Ag2CuAl9 (P4/mmm)

The starting structure is that of AgAl3 (Pm-3m), with 1/3 of the Ag replaced by Cu in one ordered arrangement.

r2SCAN: meta-GGA DFT (VASP), gave the structure
PET-OMat-S: machine-learned potential, relaxed for itself
PBE: plane-wave DFT (VASP), relaxed for itself

Computing times, on virtual CPUs of a shared server
Method | k-points | One run
r2SCAN (VASP) | 8×8×3 | not given
r2SCAN (GPAW) | 8×8×3 | 3.6 min on 4 CPUs
PBE (VASP) | 8×8×3 | not given
r2SCAN+D3(BJ) (VASP) | 8×8×3 | not given
PET-OMat-S | n/a | under 1 s on 1 CPU
One run is the wall time to compute the 12-atom cell from scratch, at fixed geometry with those k-points, plus any analysis of its bands, orbitals and charges, which differs between methods.

The density of states is a broadened average over interpolated bands, and can be 20% or more from the value at the Fermi level itself. The k-mesh alone can make changes of about 3% in the density of states, so its trend here is hardly resolved.

The crystal is tetragonal (P4/mmm). Its primitive cell in JSON:
{"lattice_angstrom": [[-3.9846, 0.0, 0.0], [0.0, -3.9846, 0.0], [0.0, 0.0, 11.9714]], "species": ["Al", "Al", "Al", "Al", "Al", "Al", "Al", "Al", "Al", "Cu", "Ag", "Ag"], "fractional": [[0.0, 0.5, 0.5], [0.5, 0.5, 0.6702], [0.5, 0.0, 0.5], [0.0, 0.5, 0.1583], [0.5, 0.5, 0.3298], [0.5, 0.0, 0.1583], [0.0, 0.5, 0.8417], [0.5, 0.5, 0.0], [0.5, 0.0, 0.8417], [0.0, 0.0, 0.0], [0.0, 0.0, 0.6713], [0.0, 0.0, 0.3287]]}

Formation energy (eV/atom): r2SCAN gives 0.039, PET-OMat-S gives 0.021, PBE gives 0.009
Volume per atom (Å³): r2SCAN gives 15.84, PET-OMat-S gives 16.28, PBE gives 16.35
Bulk modulus (GPa): PET-OMat-S gives 78
Density of states within 0.4 eV of E_F (states/eV per atom): r2SCAN gives 0.35, PBE gives 0.37

It has no band gap in r2SCAN. The force field EAM disagrees on the bulk modulus, giving 99 GPa.

At 0 K, PET-OMat-S finds no imaginary vibration in a supercell of 48 atoms. In r2SCAN it is unstable against its elements.